Relaxed structures: Sn4GeTe5

Films of Sn4GeTe5 were cut with (100) or (110) faces. Each has the bulk's composition, and bare surfaces. Indices refer to the conventional cell of the ordered crystal (I4). On the cubic axes of the simpler crystal in which Ge and Sn aren't told apart, (100) is of the type {310} and (110) is of the type {210}. The in-plane lattice was held at the bulk's, and all atoms relaxed.

The (100) surface of Sn4GeTe5 (I4), 14.7 Å film, relaxed in HSE06:
30
Lattice="9.94 0 0 0 6.3569 0 0 0 26.9673" pbc="T T F"
Te 1.035 3.017 6.556
Sn 0.888 0.101 6.712
Te 8.015 6.212 7.497
Sn 8.236 3.2 7.625
Te 4.977 2.871 8.507
Ge 4.978 0.193 8.732
Sn 2.081 3.117 9.371
Te 2.099 6.212 9.455
Sn 8.91 0 10.399
Te 8.933 3.019 10.552
Te 5.919 6.226 11.344
Sn 5.879 3.148 11.387
Sn 2.903 0.109 12.53
Te 2.861 3.011 12.549
Ge 0 3.327 13.484
Te 0 6.085 13.484
Sn 7.037 0.109 14.437
Te 7.079 3.011 14.419
Sn 4.061 3.148 15.58
Te 4.021 6.226 15.623
Te 1.007 3.019 16.415
Sn 1.03 0 16.568
Te 7.841 6.212 17.513
Sn 7.859 3.117 17.597
Ge 4.962 0.193 18.235
Te 4.963 2.871 18.46
Sn 1.704 3.2 19.342
Te 1.925 6.212 19.471
Sn 9.052 0.101 20.255
Te 8.905 3.017 20.411

The (100) surface of Sn4GeTe5 (I4), 14.7 Å film, relaxed in PBEsol:
30
Lattice="9.8259 0 0 0 6.2478 0 0 0 26.9673" pbc="T T F"
Te 0.994 2.988 6.615
Sn 0.827 0.055 6.805
Te 7.817 6.132 7.584
Sn 8.083 3.092 7.738
Te 4.942 2.875 8.552
Ge 5.011 0.176 8.77
Sn 2.03 3.044 9.421
Te 2.068 6.124 9.499
Sn 8.873 6.197 10.462
Te 8.857 2.983 10.63
Sn 5.805 3.088 11.444
Te 5.872 6.148 11.407
Sn 2.903 0.059 12.538
Te 2.833 3.009 12.548
Ge 0 3.237 13.484
Te 0 6.052 13.484
Sn 6.923 0.059 14.429
Te 6.993 3.009 14.42
Sn 4.021 3.088 15.523
Te 3.954 6.148 15.56
Te 0.969 2.983 16.337
Sn 0.953 6.197 16.506
Sn 7.796 3.044 17.546
Te 7.758 6.124 17.468
Ge 4.815 0.176 18.198
Te 4.884 2.875 18.415
Sn 1.743 3.092 19.229
Te 2.009 6.132 19.384
Sn 8.999 0.055 20.162
Te 8.832 2.988 20.353

The (100) surface of Sn4GeTe5 (I4), 14.7 Å film, relaxed in r2SCAN:
30
Lattice="9.9622 0 0 0 6.3779 0 0 0 26.9673" pbc="T T F"
Te 1.046 3.017 6.551
Sn 0.917 0.097 6.698
Te 8.062 6.225 7.48
Sn 8.26 3.215 7.605
Te 4.98 2.869 8.496
Ge 4.957 0.197 8.718
Sn 2.09 3.139 9.369
Te 2.102 6.232 9.46
Sn 8.926 0.007 10.395
Te 8.952 3.029 10.539
Te 5.929 6.246 11.336
Sn 5.895 3.169 11.383
Sn 2.918 0.11 12.546
Te 2.876 3.016 12.554
Ge 0 3.35 13.484
Te 0 6.1 13.484
Sn 7.044 0.11 14.422
Te 7.087 3.016 14.413
Sn 4.067 3.169 15.584
Te 4.033 6.246 15.631
Te 1.01 3.029 16.428
Sn 1.037 0.007 16.572
Te 7.86 6.232 17.507
Sn 7.873 3.139 17.598
Ge 5.005 0.197 18.249
Te 4.982 2.869 18.472
Sn 1.703 3.215 19.362
Te 1.901 6.225 19.487
Sn 9.045 0.097 20.27
Te 8.916 3.017 20.416

The (110) surface of Sn4GeTe5 (I4), 13.9 Å film, relaxed in HSE06:
20
Lattice="7.7139 -0.0166 0 -2.6068 5.7978 0 0 0 25.4735" pbc="T T F"
Te 1.167 0.366 6.557
Sn 0.001 3.585 6.64
Sn 3.553 1.639 7.768
Te 2.54 4.461 7.779
Ge 0.107 0.152 9.129
Te 6.52 2.636 9.195
Te 2.556 0.994 10.506
Sn 1.268 4.014 10.547
Te 3.924 5.068 12.015
Sn 5.215 2.407 12.074
Sn 1.149 0.578 13.399
Te 0.016 3.311 13.458
Sn 2.566 4.598 14.926
Te 3.971 1.63 14.968
Ge 6.226 2.903 16.345
Te -2.496 5.552 16.279
Sn 2.827 1.312 17.706
Te 1.388 3.943 17.694
Sn 3.728 5.261 18.833
Te 5.362 2.252 18.916

The (110) surface of Sn4GeTe5 (I4), 13.9 Å film, relaxed in PBEsol:
20
Lattice="7.6179 0.0001 0 -2.5621 5.6983 0 0 0 25.4735" pbc="T T F"
Te 1.148 0.396 6.632
Sn 0.081 3.513 6.739
Sn 3.586 1.586 7.869
Te 2.605 4.468 7.886
Ge 0.051 0.088 9.174
Te 6.4 2.668 9.24
Te 2.523 1.01 10.583
Sn 1.29 3.935 10.631
Sn 5.119 2.302 12.049
Te 3.864 5.045 12.002
Sn 1.218 0.548 13.425
Te -0.001 3.307 13.472
Sn 2.538 4.496 14.842
Te 3.907 1.633 14.89
Te -2.468 5.531 16.234
Ge 6.237 2.87 16.299
Sn 2.77 1.22 17.604
Te 1.266 3.866 17.588
Sn 3.655 5.121 18.734
Te 5.279 2.253 18.842

The (110) surface of Sn4GeTe5 (I4), 13.9 Å film, relaxed in r2SCAN:
20
Lattice="7.7325 -0.0197 0 -2.6154 5.817 0 0 0 25.4735" pbc="T T F"
Te 1.179 0.362 6.555
Sn -0.012 3.597 6.627
Sn 3.576 1.656 7.757
Te 2.541 4.467 7.763
Ge 0.105 0.164 9.12
Te -1.192 2.658 9.193
Te 2.574 1 10.506
Sn 1.281 4.036 10.554
Te 3.929 5.073 12.022
Sn 5.212 2.407 12.069
Sn 1.165 0.588 13.404
Te 0.022 3.316 13.452
Sn 2.556 4.609 14.919
Te 3.968 1.626 14.967
Te 5.227 5.544 16.28
Ge 6.233 2.919 16.353
Sn 2.813 1.313 17.716
Te 1.397 3.953 17.71
Sn 3.743 5.285 18.847
Te 5.371 2.247 18.919
